Relaxed structures: BiSb2Te4

One point defect at a time was put into BiSb2Te4: Sb-on-Te antisite (3-fold site); Te vacancy (6-fold site); Bi vacancy. The perfect cell has 28 atoms. Its lattice was held, and the atoms relaxed.

A neutral Sb-on-Te antisite (3-fold site) in BiSb2Te4 (R-3m), 28-atom cell, relaxed in r2SCAN+D3(BJ):
{"group": "R3m", "cell": {"a": 8.957, "c": 39.638}, "sites": [["Bi", "3a", 0, 0, 0.9995], ["Bi", "9b", 0.1681, 0.3363, 0.3336], ["Sb", "3a", 0, 0, 0.1378], ["Sb", "3a", 0, 0, 0.4285], ["Sb", "3a", 0, 0, 0.5706], ["Sb", "9b", 0.1673, 0.3345, 0.9045], ["Sb", "9b", 0.1722, 0.3445, 0.7644], ["Te", "3a", 0, 0, 0.2865], ["Te", "3a", 0, 0, 0.71], ["Te", "3a", 0, 0, 0.8657], ["Te", "9b", 0.0003, 0.5001, 0.8653], ["Te", "9b", 0.0009, 0.5005, 0.712], ["Te", "9b", 0.0015, 0.5008, 0.1341], ["Te", "9b", 0.167, 0.3341, 0.6201]]}

A neutral Sb-on-Te antisite (3-fold site) in BiSb2Te4 (R-3m), 28-atom cell, relaxed in rVV10:
{"group": "R3m", "cell": {"a": 9.165, "c": 39.936}, "sites": [["Bi", "3a", 0, 0, 0.0005], ["Bi", "9b", 0.0027, 0.5013, 0.9997], ["Sb", "3a", 0, 0, 0.4307], ["Sb", "3a", 0, 0, 0.5699], ["Sb", "3a", 0, 0, 0.8615], ["Sb", "9b", 0.0011, 0.5006, 0.4299], ["Sb", "9b", 0.0094, 0.5047, 0.5681], ["Te", "3a", 0, 0, 0.1356], ["Te", "3a", 0, 0, 0.2897], ["Te", "3a", 0, 0, 0.7135], ["Te", "9b", 0.0005, 0.5003, 0.7134], ["Te", "9b", 0.1669, 0.3339, 0.6213], ["Te", "9b", 0.167, 0.334, 0.1979], ["Te", "9b", 0.1671, 0.3343, 0.4693]]}

A neutral Te vacancy (6-fold site) in BiSb2Te4 (R-3m), 28-atom cell, relaxed in r2SCAN+D3(BJ):
27
Lattice="-8.9574 0 0 4.4787 -7.7573 0 4.4787 -2.5858 13.2125" pbc="T T T"
Bi -2.29 -3.997 0.019
Bi 2.26 -3.997 0.019
Bi -4.493 -0.116 0.097
Te -2.226 -6.516 1.875
Te 2.197 -6.516 1.875
Te -4.493 -2.629 1.916
Te -0.015 -2.634 1.955
Sb -0.015 -5.236 3.54
Sb -4.493 -5.254 3.934
Sb -6.743 -1.399 3.854
Sb -2.244 -1.399 3.854
Te -0.015 -7.839 5.353
Te -2.272 -3.939 5.389
Te 2.243 -3.939 5.389
Te 4.464 -7.799 5.465
Te -4.493 -2.662 7.9
Te -0.015 -2.622 7.933
Te -2.253 -6.545 8.026
Te 2.223 -6.545 8.026
Sb 2.258 -9.152 9.426
Sb 6.67 -9.152 9.426
Sb 4.464 -5.286 9.488
Sb -0.015 -5.422 9.941
Te 4.464 -7.822 11.473
Te -2.235 -3.965 11.515
Te 2.205 -3.965 11.515
Bi -0.015 -7.998 11.581

A neutral Te vacancy (6-fold site) in BiSb2Te4 (R-3m), 28-atom cell, relaxed in rVV10:
27
Lattice="-9.1648 0 0 4.5824 -7.937 0 4.5824 -2.6457 13.3121" pbc="T T T"
Bi -2.336 -4.084 0.026
Bi 2.305 -4.084 0.026
Bi -4.598 -0.118 0.091
Te -2.276 -6.663 1.901
Te 2.245 -6.663 1.901
Te -4.598 -2.688 1.938
Te -0.015 -2.692 1.985
Sb -0.015 -5.367 3.606
Sb -6.908 -1.435 3.926
Sb -2.287 -1.435 3.926
Sb -4.598 -5.387 4.003
Te -0.015 -8.01 5.448
Te -2.32 -4.038 5.485
Te 2.29 -4.038 5.485
Te 4.567 -7.998 5.566
Te -4.598 -2.722 7.898
Te -0.015 -2.695 7.945
Te -2.3 -6.696 8.024
Te 2.27 -6.696 8.024
Sb 2.295 -9.365 9.457
Sb 6.84 -9.365 9.457
Sb 4.567 -5.406 9.507
Sb -0.015 -5.533 9.969
Te 4.567 -7.994 11.557
Te -2.283 -4.054 11.588
Te 2.252 -4.054 11.588
Bi -0.015 -8.172 11.662

A neutral Bi vacancy in BiSb2Te4 (R-3m), 28-atom cell, relaxed in r2SCAN+D3(BJ):
{"group": "R-3m", "cell": {"a": 8.957, "c": 39.638}, "sites": [["Bi", "9e", 0, 0.5, 0], ["Sb", "6c", 0, 0, 0.42], ["Sb", "18h", 0.0022, 0.5011, 0.4293], ["Te", "6c", 0, 0, 0.1341], ["Te", "6c", 0, 0, 0.2876], ["Te", "18h", 0.0017, 0.5009, 0.2885], ["Te", "18h", 0.002, 0.501, 0.867]]}

A neutral Bi vacancy in BiSb2Te4 (R-3m), 28-atom cell, relaxed in rVV10:
{"group": "R-3m", "cell": {"a": 9.165, "c": 39.936}, "sites": [["Bi", "9e", 0, 0.5, 0], ["Sb", "6c", 0, 0, 0.4211], ["Sb", "18h", 0.0014, 0.5007, 0.4306], ["Te", "6c", 0, 0, 0.1358], ["Te", "6c", 0, 0, 0.2874], ["Te", "18h", 0.001, 0.5005, 0.8654], ["Te", "18h", 0.0025, 0.5012, 0.2881]]}
